Relaxed structures: Fe3Ir8

In Fe3Ir8, a fraction x of the Fe atoms was replaced by Ru. Every composition used one cell of 11 atoms with 3 of these sites, and the atoms and the lattice relaxed.

Ru3Ir8 (C2/m), relaxed in PBEsol:
{"group": "C2/m", "cell": {"a": 8.526, "b": 3.812, "c": 9.71, "beta": 105.26}, "sites": [["Ir", "4i", 0.0453, 0.5, 0.8178], ["Ir", "4i", 0.1348, 0.5, 0.4539], ["Ir", "4i", 0.1821, 0, 0.2724], ["Ir", "4i", 0.2273, 0.5, 0.0906], ["Ru", "2a", 0, 0, 0], ["Ru", "4i", 0.0901, 0, 0.6344]]}
